Re2Ir3Zn (P4/mmm)

Re2Ir3Zn was built from W2Ir3Zn (P4/mmm) by replacing W by Re.

Method
Structure relaxed by PBEsol in the program VASP. Also run on that structure: HLE17 (VASP). Relaxed separately: the machine-learned potential MACE-MPA-0 and LDA (Quantum ESPRESSO).

Computing times, on virtual CPUs of a shared AMD EPYC server
Method | k-points | One run
PBEsol (VASP) | 14×14×4 | not given
LDA (Quantum ESPRESSO) | 14×14×4 | 3.3 min on 8 CPUs
r2SCAN (VASP) | 14×14×4 | not given
HLE17 (VASP) | 14×14×4 | not given
MACE-MPA-0 | n/a | under 1 s on 1 CPU
One run is the wall time to compute the 6-atom cell from scratch, at fixed geometry with those k-points, plus any analysis of its bands, orbitals and charges, which differs between methods.

Optical values are for the mean permittivity over polarisations, from direct transitions, broadened by 0.1 eV or more, and lack excitons, local fields and phonons. They have a k-mesh of their own (24×24×8), which can leave them a few per cent off. Free electrons have Gaussian fillings of 0.2 eV here, and an assumed damping of 0.1 eV. In tests on known metals, the reflectance of orange or red light was typically 5 points off, but up to 30 in coloured ones such as copper and gold. In tests on known crystals, the index and extinction at 193 nm were typically 0.1 off, and at times 0.6. HLE17 is the meta-GGA TPSS with its exchange raised by a quarter and its correlation halved, for band gaps. The density of states is a broadened average over interpolated bands, and can be 20% or more from the value at the Fermi level itself.

Structure
The crystal is tetragonal (P4/mmm). Its primitive cell in fractional coordinates:
a, b, c = 2.741, 2.741, 11.24 Å; α, β, γ = 90°, 90°, 90°
Zn 0 0 0.5
Re 0 0 0.1733
Re 0 0 0.8267
Ir 0.5 0.5 0
Ir 0.5 0.5 0.3322
Ir 0.5 0.5 0.6678

Stability
At 0 K, MACE-MPA-0 finds no imaginary vibration in a supercell of 24 atoms.

Properties
Property | Method and value
Formation energy (eV/atom) | PBEsol gives −0.216, MACE-MPA-0 gives −0.217, LDA gives −0.223
Volume per atom (Å³) | PBEsol gives 14.07, MACE-MPA-0 gives 14.50, LDA gives 13.78
Reflectance at 589 nm (%) | PBEsol gives 63.0, HLE17 gives 68.0
Refractive index at 589 nm | PBEsol gives 4.17, HLE17 gives 4.04
Extinction coefficient at 193 nm | PBEsol gives 2.58, HLE17 gives 2.38
Bulk modulus (GPa) | MACE-MPA-0 gives 280
Density of states at E_F (states/eV per atom) | PBEsol gives 0.67, HLE17 gives 0.75, LDA gives 0.66

It has no band gap in PBEsol, and the states at the Fermi level are mainly Re d and Ir d.